Crystal record: Co2InSb (P21)

Co2InSb was derived from Ni2InSb (P21; itself made from CoSi by substitution) by replacing Ni by Co.

The DFT code relaxed the cell in PBE, with the DFT code's soft PAW datasets, plane waves to 420 eV, Gaussian smearing of 0.1 eV. That geometry also served for r2SCAN. A copy was also relaxed with the machine-learned potential PET-OMat-S.

Computing times, on virtual CPUs of a shared Intel Xeon (Granite Rapids) server
Method | k-points | One run
PBE | 8×8×7 | 2.9 min on 8 CPUs
r2SCAN | 8×8×7 | 4.2 min on 6 CPUs
PET-OMat-S | n/a | under 1 s on 1 CPU
One run is the wall time to compute the 8-atom cell from scratch, at fixed geometry with those k-points, plus any analysis of its bands, orbitals and charges, which differs between methods.

A machine-learned potential finds that this structure, once disturbed, distorts and gains at least 107 meV per atom. The density of states is a broadened average over interpolated bands, and can be 20% or more from the value at the Fermi level itself. The spins were started parallel, and another order may lie lower.

The crystal is monoclinic (P21). Its primitive cell in POSCAR format:
Co2InSb
1.0
5.0554 0 -0.4468
0 5.0222 0
-0.446 0 5.3061
Co In Sb
4 2 2
Direct
0.559 0.6838 0.8369
0.441 0.1838 0.1631
0.0645 0.3158 0.8485
0.9355 0.8158 0.1515
0.9667 0.2997 0.3203
0.0333 0.7997 0.6797
0.4513 0.7007 0.2956
0.5487 0.2007 0.7044

At 0 K, PET-OMat-S finds it unstable against strain. In PBE it is unstable against its elements.

Formation energy (eV/atom): PBE gives 0.238, PET-OMat-S gives 0.219
Spin moment per atom (μB): PBE gives 0.37, r2SCAN gives 0.58
Volume per atom (Å³): PBE gives 16.71, PET-OMat-S gives 16.52
Density of states at E_F (states/eV per atom): PBE gives 0.94, r2SCAN gives 0.40

It has no band gap in PBE, and the states at the Fermi level are mainly Co d.